Crystal record: In4AlP4Sb (R3m)

The starting structure is that of InP (F-43m), with 1/5 of the In replaced by Al and 1/5 of the P replaced by Sb in one ordered arrangement.

Method
The geometry is from r2SCAN (VASP, 450 eV cutoff) under symmetry constraints. Values from PBEsol (VASP) and the machine-learned potential MACE-MPA-0 follow a separate relaxation.

Computing times, on virtual CPUs of a shared AMD EPYC server
Method | k-points | One run
r2SCAN (VASP) | 7×7×7 | 3.6 min on 6 CPUs
PBEsol (VASP) | 7×7×7 | 4 min on 2 CPUs
SCAN (VASP) | 7×7×7 | 33 min on 2 CPUs
mBEEF (VASP) | 7×7×7 | 3 min on 8 CPUs
MACE-MPA-0 | n/a | under 1 s on 1 CPU
One run is the wall time to compute the 10-atom cell from scratch, at fixed geometry with those k-points, plus any analysis of its bands, orbitals and charges, which differs between methods.

The formation energy's elemental references include orthorhombic P.

Properties
Property | r2SCAN | PBEsol | MACE-MPA-0
Formation energy (eV/atom) | −0.345 | −0.186 | −0.224
Volume per atom (Å³) | 26.32 | 26.01 | 26.92
Bulk modulus (GPa) | n/a | n/a | 64

It has no band gap in r2SCAN.

Stability
At 0 K, MACE-MPA-0 finds no imaginary vibration in a supercell of 40 atoms.

Structure
The crystal is trigonal (R3m). Its primitive cell in JSON:
{"lattice_angstrom": [[0.0, -3.6342, -2.0982], [0.0, 3.6342, -2.0982], [17.2581, 1.2114, 2.0982]], "species": ["Al", "P", "P", "P", "P", "In", "In", "In", "In", "Sb"], "fractional": [[0.7945, 0.3973, 0.1918], [0.9055, 0.9527, 0.8582], [0.1074, 0.5537, 0.6611], [0.4863, 0.7432, 0.2295], [0.7035, 0.3517, 0.0552], [0.0041, 0.0021, 0.0062], [0.2063, 0.6031, 0.8094], [0.4081, 0.204, 0.6121], [0.585, 0.7925, 0.3775], [0.2993, 0.1497, 0.449]]}

Al has 4 P at 2.36 to 2.51 Å.